Relaxed structures: PtNiGe2

Biaxial strain was applied to PtNiGe2 in the (100) plane. Positive strain is tensile. Indices refer to the conventional cell of the ordered crystal (Pm). The atoms and the rest of the lattice relaxed, so that the only stress is the imposed one.

PtNiGe2 (Pm), relaxed in r2SCAN (VASP):
{"group": "Pm", "cell": {"a": 6.011, "b": 3.582, "c": 11.09, "beta": 90.03}, "sites": [["Ge", "1a", 0.5857, 0, 0.9085], ["Ge", "1a", 0.6083, 0, 0.4057], ["Ge", "1a", 0.8912, 0, 0.1525], ["Ge", "1a", 0.9158, 0, 0.6571], ["Ge", "1b", 0.0658, 0.5, 0.3403], ["Ge", "1b", 0.0889, 0.5, 0.8428], ["Ge", "1b", 0.4181, 0.5, 0.5916], ["Ge", "1b", 0.4339, 0.5, 0.0951], ["Ni", "1a", 0.3063, 0, 0.7508], ["Ni", "1b", 0.7002, 0.5, 0.2519], ["Ni", "1b", 0.8027, 0.5, 0.0014], ["Ni", "1b", 0.804, 0.5, 0.4999], ["Pt", "1a", 0.1865, 0, 0.9989], ["Pt", "1a", 0.1872, 0, 0.4998], ["Pt", "1a", 0.3165, 0, 0.2509], ["Pt", "1b", 0.6887, 0.5, 0.753]]}

PtNiGe2 (Pm), relaxed in PBEsol (VASP):
{"group": "Pm", "cell": {"a": 5.949, "b": 3.574, "c": 11.063, "beta": 90.01}, "sites": [["Ge", "1a", 0.5883, 0, 0.9095], ["Ge", "1a", 0.6105, 0, 0.407], ["Ge", "1a", 0.8872, 0, 0.1534], ["Ge", "1a", 0.9148, 0, 0.6576], ["Ge", "1b", 0.066, 0.5, 0.339], ["Ge", "1b", 0.0922, 0.5, 0.8415], ["Ge", "1b", 0.4161, 0.5, 0.5911], ["Ge", "1b", 0.4325, 0.5, 0.094], ["Ni", "1a", 0.3095, 0, 0.7494], ["Ni", "1b", 0.6955, 0.5, 0.2537], ["Ni", "1b", 0.8066, 0.5, 0.0017], ["Ni", "1b", 0.8072, 0.5, 0.5019], ["Pt", "1a", 0.1837, 0, 0.9985], ["Pt", "1a", 0.185, 0, 0.4978], ["Pt", "1a", 0.3184, 0, 0.25], ["Pt", "1b", 0.6864, 0.5, 0.7539]]}

PtNiGe2 (Pm), -2.4% biaxial strain in the (100) plane, relaxed in r2SCAN (VASP):
{"group": "Pm", "cell": {"a": 6.181, "b": 3.495, "c": 10.824, "beta": 90.02}, "sites": [["Ge", "1a", 0.5799, 0, 0.9092], ["Ge", "1a", 0.6055, 0, 0.4054], ["Ge", "1a", 0.8949, 0, 0.1516], ["Ge", "1a", 0.9173, 0, 0.6548], ["Ge", "1b", 0.0609, 0.5, 0.3401], ["Ge", "1b", 0.0831, 0.5, 0.8416], ["Ge", "1b", 0.4213, 0.5, 0.5931], ["Ge", "1b", 0.44, 0.5, 0.0953], ["Ni", "1a", 0.3045, 0, 0.7501], ["Ni", "1b", 0.7031, 0.5, 0.2527], ["Ni", "1b", 0.8015, 0.5, 0.0017], ["Ni", "1b", 0.8025, 0.5, 0.5009], ["Pt", "1a", 0.1885, 0, 0.9989], ["Pt", "1a", 0.1905, 0, 0.5002], ["Pt", "1a", 0.3154, 0, 0.2513], ["Pt", "1b", 0.6912, 0.5, 0.7531]]}

PtNiGe2 (Pm), -2.4% biaxial strain in the (100) plane, relaxed in PBEsol (VASP):
{"group": "Pm", "cell": {"a": 6.124, "b": 3.489, "c": 10.798, "beta": 90.0}, "sites": [["Ge", "1a", 0.5821, 0, 0.9102], ["Ge", "1a", 0.6073, 0, 0.4069], ["Ge", "1a", 0.8909, 0, 0.1524], ["Ge", "1a", 0.9168, 0, 0.6557], ["Ge", "1b", 0.0609, 0.5, 0.3386], ["Ge", "1b", 0.0861, 0.5, 0.8403], ["Ge", "1b", 0.4196, 0.5, 0.5924], ["Ge", "1b", 0.4386, 0.5, 0.0943], ["Ni", "1a", 0.3082, 0, 0.7492], ["Ni", "1b", 0.6983, 0.5, 0.2541], ["Ni", "1b", 0.8052, 0.5, 0.0017], ["Ni", "1b", 0.8059, 0.5, 0.5024], ["Pt", "1a", 0.1857, 0, 0.9989], ["Pt", "1a", 0.188, 0, 0.4985], ["Pt", "1a", 0.3175, 0, 0.2506], ["Pt", "1b", 0.6888, 0.5, 0.7538]]}

PtNiGe2 (Pm), -1.2% biaxial strain in the (100) plane, relaxed in r2SCAN (VASP):
{"group": "Pm", "cell": {"a": 6.093, "b": 3.538, "c": 10.957, "beta": 90.03}, "sites": [["Ge", "1a", 0.583, 0, 0.9088], ["Ge", "1a", 0.6068, 0, 0.4056], ["Ge", "1a", 0.8933, 0, 0.1522], ["Ge", "1a", 0.9164, 0, 0.656], ["Ge", "1b", 0.0633, 0.5, 0.3402], ["Ge", "1b", 0.0859, 0.5, 0.8421], ["Ge", "1b", 0.4195, 0.5, 0.5923], ["Ge", "1b", 0.437, 0.5, 0.0952], ["Ni", "1a", 0.3056, 0, 0.7504], ["Ni", "1b", 0.7015, 0.5, 0.2523], ["Ni", "1b", 0.8024, 0.5, 0.0016], ["Ni", "1b", 0.8033, 0.5, 0.5005], ["Pt", "1a", 0.1875, 0, 0.9989], ["Pt", "1a", 0.1886, 0, 0.4999], ["Pt", "1a", 0.3161, 0, 0.251], ["Pt", "1b", 0.6897, 0.5, 0.7531]]}

PtNiGe2 (Pm), -1.2% biaxial strain in the (100) plane, relaxed in PBEsol (VASP):
{"group": "Pm", "cell": {"a": 6.035, "b": 3.531, "c": 10.93, "beta": 90.01}, "sites": [["Ge", "1a", 0.5853, 0, 0.9099], ["Ge", "1a", 0.609, 0, 0.407], ["Ge", "1a", 0.8889, 0, 0.153], ["Ge", "1a", 0.9158, 0, 0.6567], ["Ge", "1b", 0.0634, 0.5, 0.3387], ["Ge", "1b", 0.0892, 0.5, 0.8408], ["Ge", "1b", 0.4178, 0.5, 0.5917], ["Ge", "1b", 0.4355, 0.5, 0.0941], ["Ni", "1a", 0.3091, 0, 0.7492], ["Ni", "1b", 0.6966, 0.5, 0.254], ["Ni", "1b", 0.8061, 0.5, 0.0018], ["Ni", "1b", 0.8069, 0.5, 0.5022], ["Pt", "1a", 0.1846, 0, 0.9987], ["Pt", "1a", 0.1863, 0, 0.4981], ["Pt", "1a", 0.3181, 0, 0.2503], ["Pt", "1b", 0.6875, 0.5, 0.7539]]}

PtNiGe2 (Pm), +1.2% biaxial strain in the (100) plane, relaxed in r2SCAN (VASP):
{"group": "Pm", "cell": {"a": 5.933, "b": 3.624, "c": 11.223, "beta": 90.04}, "sites": [["Ge", "1a", 0.5885, 0, 0.9081], ["Ge", "1a", 0.6095, 0, 0.4059], ["Ge", "1a", 0.89, 0, 0.153], ["Ge", "1a", 0.915, 0, 0.6583], ["Ge", "1b", 0.0685, 0.5, 0.3404], ["Ge", "1b", 0.0915, 0.5, 0.8435], ["Ge", "1b", 0.4168, 0.5, 0.5908], ["Ge", "1b", 0.4311, 0.5, 0.0949], ["Ni", "1a", 0.3064, 0, 0.7515], ["Ni", "1b", 0.6994, 0.5, 0.2512], ["Ni", "1b", 0.8033, 0.5, 0.001], ["Ni", "1b", 0.8043, 0.5, 0.499], ["Pt", "1a", 0.1856, 0, 0.9989], ["Pt", "1a", 0.1857, 0, 0.4999], ["Pt", "1a", 0.3171, 0, 0.2508], ["Pt", "1b", 0.6875, 0.5, 0.7528]]}

PtNiGe2 (Pm), +1.2% biaxial strain in the (100) plane, relaxed in PBEsol (VASP):
{"group": "Pm", "cell": {"a": 5.868, "b": 3.617, "c": 11.196, "beta": 90.02}, "sites": [["Ge", "1a", 0.5913, 0, 0.9091], ["Ge", "1a", 0.6121, 0, 0.4071], ["Ge", "1a", 0.8857, 0, 0.1539], ["Ge", "1a", 0.9138, 0, 0.6585], ["Ge", "1b", 0.0688, 0.5, 0.3393], ["Ge", "1b", 0.0952, 0.5, 0.8421], ["Ge", "1b", 0.4146, 0.5, 0.5905], ["Ge", "1b", 0.4294, 0.5, 0.094], ["Ni", "1a", 0.3097, 0, 0.7497], ["Ni", "1b", 0.6946, 0.5, 0.2532], ["Ni", "1b", 0.8069, 0.5, 0.0016], ["Ni", "1b", 0.8073, 0.5, 0.5013], ["Pt", "1a", 0.1828, 0, 0.9983], ["Pt", "1a", 0.1836, 0, 0.4977], ["Pt", "1a", 0.3189, 0, 0.2498], ["Pt", "1b", 0.6853, 0.5, 0.7539]]}

PtNiGe2 (Pm), +2.4% biaxial strain in the (100) plane, relaxed in r2SCAN (VASP):
{"group": "Pm", "cell": {"a": 5.857, "b": 3.667, "c": 11.356, "beta": 90.04}, "sites": [["Ge", "1a", 0.5911, 0, 0.9077], ["Ge", "1a", 0.6105, 0, 0.4063], ["Ge", "1a", 0.8891, 0, 0.1536], ["Ge", "1a", 0.9143, 0, 0.6597], ["Ge", "1b", 0.0711, 0.5, 0.3405], ["Ge", "1b", 0.094, 0.5, 0.8441], ["Ge", "1b", 0.4155, 0.5, 0.5898], ["Ge", "1b", 0.4285, 0.5, 0.0948], ["Ni", "1a", 0.3064, 0, 0.7524], ["Ni", "1b", 0.6989, 0.5, 0.2503], ["Ni", "1b", 0.8036, 0.5, 0.0005], ["Ni", "1b", 0.8043, 0.5, 0.4979], ["Pt", "1a", 0.184, 0, 0.5002], ["Pt", "1a", 0.1847, 0, 0.999], ["Pt", "1a", 0.3178, 0, 0.2508], ["Pt", "1b", 0.6861, 0.5, 0.7525]]}

PtNiGe2 (Pm), +2.4% biaxial strain in the (100) plane, relaxed in PBEsol (VASP):
{"group": "Pm", "cell": {"a": 5.788, "b": 3.66, "c": 11.329, "beta": 90.02}, "sites": [["Ge", "1a", 0.5945, 0, 0.9087], ["Ge", "1a", 0.6136, 0, 0.4073], ["Ge", "1a", 0.8844, 0, 0.1545], ["Ge", "1a", 0.9127, 0, 0.6596], ["Ge", "1b", 0.0717, 0.5, 0.3396], ["Ge", "1b", 0.0981, 0.5, 0.8426], ["Ge", "1b", 0.413, 0.5, 0.5897], ["Ge", "1b", 0.4265, 0.5, 0.0939], ["Ni", "1a", 0.3099, 0, 0.7504], ["Ni", "1b", 0.694, 0.5, 0.2525], ["Ni", "1b", 0.8072, 0.5, 0.5005], ["Ni", "1b", 0.8073, 0.5, 0.0014], ["Pt", "1a", 0.1817, 0, 0.9981], ["Pt", "1a", 0.182, 0, 0.4978], ["Pt", "1a", 0.3195, 0, 0.2496], ["Pt", "1b", 0.684, 0.5, 0.7538]]}

PtNiGe2 (Pm), +2.4% biaxial strain in the (100) plane, other dimensions held, relaxed in r2SCAN (VASP):
{"group": "Pm", "cell": {"a": 6.01, "b": 3.667, "c": 11.356, "beta": 90.03}, "sites": [["Ge", "1a", 0.5877, 0, 0.9063], ["Ge", "1a", 0.6091, 0, 0.4045], ["Ge", "1a", 0.8914, 0, 0.1514], ["Ge", "1a", 0.9146, 0, 0.6576], ["Ge", "1b", 0.0701, 0.5, 0.3416], ["Ge", "1b", 0.0903, 0.5, 0.8456], ["Ge", "1b", 0.4167, 0.5, 0.5916], ["Ge", "1b", 0.4302, 0.5, 0.0963], ["Ni", "1a", 0.3041, 0, 0.7533], ["Ni", "1b", 0.7026, 0.5, 0.2494], ["Ni", "1b", 0.8002, 0.5, 0.0001], ["Ni", "1b", 0.8026, 0.5, 0.4969], ["Pt", "1a", 0.1871, 0, 0.5018], ["Pt", "1a", 0.1879, 0, 0.9999], ["Pt", "1a", 0.3161, 0, 0.2521], ["Pt", "1b", 0.6893, 0.5, 0.7515]]}

PtNiGe2 (Pm), +2.4% biaxial strain in the (100) plane, other dimensions held, relaxed in PBEsol (VASP):
{"group": "Pm", "cell": {"a": 5.95, "b": 3.66, "c": 11.329, "beta": 90.01}, "sites": [["Ge", "1a", 0.5903, 0, 0.9074], ["Ge", "1a", 0.6114, 0, 0.4057], ["Ge", "1a", 0.8875, 0, 0.1524], ["Ge", "1a", 0.9132, 0, 0.6578], ["Ge", "1b", 0.0703, 0.5, 0.3406], ["Ge", "1b", 0.0937, 0.5, 0.8441], ["Ge", "1b", 0.4142, 0.5, 0.5914], ["Ge", "1b", 0.4288, 0.5, 0.0954], ["Ni", "1a", 0.3077, 0, 0.7514], ["Ni", "1b", 0.6979, 0.5, 0.2515], ["Ni", "1b", 0.8043, 0.5, 0.0007], ["Ni", "1b", 0.8058, 0.5, 0.4994], ["Pt", "1a", 0.1849, 0, 0.4994], ["Pt", "1a", 0.185, 0, 0.9993], ["Pt", "1a", 0.3181, 0, 0.251], ["Pt", "1b", 0.687, 0.5, 0.7526]]}
